CrAl4 (Im-3m)

This crystal was derived from CrGa4 (Im-3m) by replacing Ga by Al.

How was it computed?
We optimised the atoms and lattice with plane-wave r2SCAN in our DFT code, keeping the symmetry. For comparison we relaxed it with the hybrid HSE06 (our DFT code), PBEsol (our DFT code) and the machine-learned potential SevenNet-0.

Computing times, on virtual CPUs of a shared AMD EPYC server
Method | k-points | One run
r2SCAN (our DFT code) | 9×9×9 | 16 s on 1 CPU
r2SCAN (GPAW) | 9×9×9 | not given
PBEsol (our DFT code) | 9×9×9 | 11 s on 1 CPU
SCAN (GPAW) | 9×9×9 | not given
HSE06 (our DFT code) | 9×9×9 | 29 s on 4 CPUs
HISS (our DFT code) | 9×9×9 | 34 s on 4 CPUs
SevenNet-0 | n/a | under 1 s on 1 CPU
PBEsol+DMFT (w2dynamics) | 10×10×10 | not given
One run is the wall time to compute the 5-atom cell from scratch, at fixed geometry with those k-points, plus any analysis of its bands, orbitals and charges, which differs between methods. DMFT's k-points and times are for primitive cells, which can have fewer atoms, and one run covers its bands and all the iterations of its loop.

The properties listed below are for a state with no moment on Cr.

What does the calculation predict?
Property | r2SCAN | HSE06 | PBEsol | SevenNet-0
Band gap (eV) | 0.07 | 0.26 | 0.13 | n/a
Formation energy (eV/atom) | 0.051 | 0.141 | 0.014 | −0.116
Volume per atom (Å³) | 18.16 | 17.85 | 17.96 | 17.86
Bulk modulus (GPa) | n/a | 99 | 94 | 113
Shear modulus (GPa) | n/a | 74 | 69 | 53
Debye temperature from elasticity (K) | n/a | 626 | 608 | 536

Dynamical mean-field theory (PBEsol+DMFT in w2dynamics; U = 4.5 eV and J = 0.7 eV on Cr d) describes the paramagnet at 600 K. Such results depend on U and J. The paramagnet is a Fermi liquid. It has a mass enhancement of 1.2 and no large unscreened d moment.

What is known of its stability?
At 0 K, r2SCAN finds no imaginary vibration at the zone centre, though PBEsol finds it unstable, with imaginary vibration at the zone centre (down to 44i cm⁻¹). In r2SCAN it is unstable against its elements.

Where are the atoms?
Cubic, Im-3m (No. 229), with a = 5.663 Å
Cr 2a (0, 0, 0)
Al 8c (1/4, 1/4, 1/4)